Computed properties of Ti2CrS2Se4 (P3m1)

Ti2CrS2Se4 was derived from Ti2VS2Se4 (P3m1; itself made from TiSe2 by substitution) by replacing V by Cr.

Method
rev-vdW-DF2: plane-wave DFT (VASP), gave the structure

Computing times, on virtual CPUs of a shared server
Method | k-points | One run
rev-vdW-DF2 (VASP) | 11×11×2 | 3.1 min on 16 CPUs
HSE06 (VASP) | 6×6×1 | 18 min on 12 CPUs
One run is the wall time to compute the 9-atom cell from scratch, at fixed geometry with those k-points, plus any analysis of its bands, orbitals and charges, which differs between methods.

The density of states is a broadened average over interpolated bands, and can be 20% or more from the value at the Fermi level itself. The formation energy's elemental references include the S8 molecule. The spins were started parallel, and another order may lie lower.

Properties
Formation energy (eV/atom): rev-vdW-DF2 gives −1.008
Spin moment per atom (μB): rev-vdW-DF2 gives 0.24
Volume per atom (Å³): rev-vdW-DF2 gives 19.98
Density of states at E_F (states/eV per atom): rev-vdW-DF2 gives 0.44

It has no band gap in rev-vdW-DF2, and the states at the Fermi level are mainly Cr d, Ti d and Se p.

Structure
The crystal is trigonal, P3m1 (No. 156), with a = 3.454 Å, c = 17.410 Å. Its sites are S 1b (1/3, 2/3, 0.4157), 1c (2/3, 1/3, 0.9209); Ti 1a (0, 0, 0.3377), 1a (0, 0, 0.6704); Cr 1a (0, 0, 0.9905); Se 1b (1/3, 2/3, 0.0787), 1c (2/3, 1/3, 0.2451), 1c (2/3, 1/3, 0.5799), 1b (1/3, 2/3, 0.7611).